Computed properties of Ti3Ag4 (I4/mmm)

Ti3Ag4 was built from Ti3Cu4 (I4/mmm) by replacing Cu by Ag.

Structure relaxed by r2SCAN in a DFT program. Relaxed separately: the hybrid HSE06 and PBEsol.

Computing times, on virtual CPUs of a shared AMD EPYC server
Method | k-points | One run
r2SCAN | 12×12×12 | 2.4 min on 2 CPUs
PBEsol | 12×12×12 | 2.5 min on 1 CPU
r2SCAN+rVV10 | 12×12×12 | 59 s on 2 CPUs
HSE06 | 10×10×10 | 58 s on 16 CPUs
HISS | 10×10×10 | 67 s on 16 CPUs
PBEsol+DMFT (w2dynamics) | 10×10×10 | not given
One run is the wall time to compute the 7-atom cell from scratch, at fixed geometry with those k-points, plus any analysis of its bands, orbitals and charges, which differs between methods. DMFT's k-points and times are for primitive cells, which can have fewer atoms, and one run covers its bands and all the iterations of its loop.

r2SCAN tends to overstate a metal's moments. HSE06 tends to make a metal's bands too wide and its moments too large, so a GGA is often nearer to measurement. Bulk Ti3Ag4 was computed with parallel spins. At its relaxed geometry under PBEsol, one antiparallel start ends within 15 meV per magnetic atom, so the true order is left open. That test may not hold for r2SCAN, which finds much larger moments.

The crystal is tetragonal (I4/mmm). Its primitive cell in JSON:
{"lattice_angstrom": [[0.0, -3.3116, 0.0], [-3.3116, 0.0, 0.0], [1.6558, -1.6558, -10.7807]], "species": ["Ti", "Ti", "Ti", "Ag", "Ag", "Ag", "Ag"], "fractional": [[0.0, 0.0, 0.0], [0.287, 0.713, 0.4261], [0.713, 0.287, 0.5739], [0.1423, 0.8577, 0.7155], [0.8577, 0.1423, 0.2845], [0.4299, 0.5701, 0.1403], [0.5701, 0.4299, 0.8597]]}

Property | r2SCAN | HSE06 | PBEsol
Formation energy (eV/atom) | −0.001 | 0.026 | −0.039
Spin moment per atom (μB) | 0.12 | 0.11 | 0.09
Volume per atom (Å³) | 16.89 | 16.98 | 16.43
Bulk modulus (GPa) | n/a | n/a | 134

It has no band gap in r2SCAN, and the states at the Fermi level are mainly Ti d. It has none in HSE06 or HISS either. The force field EAM has no result, as it relaxes the crystal to another structure. Dynamical mean-field theory (PBEsol+DMFT in w2dynamics; U = 3.7 eV and J = 0.57 eV on Ti d) describes the paramagnet at 600 K. Such results depend on U and J. The paramagnet is a metal whose quasiparticles are damped, so its mass enhancement is rough. It has a mass enhancement of 1.6 and no large unscreened d moment.

At 0 K, r2SCAN finds no imaginary vibration at the zone centre.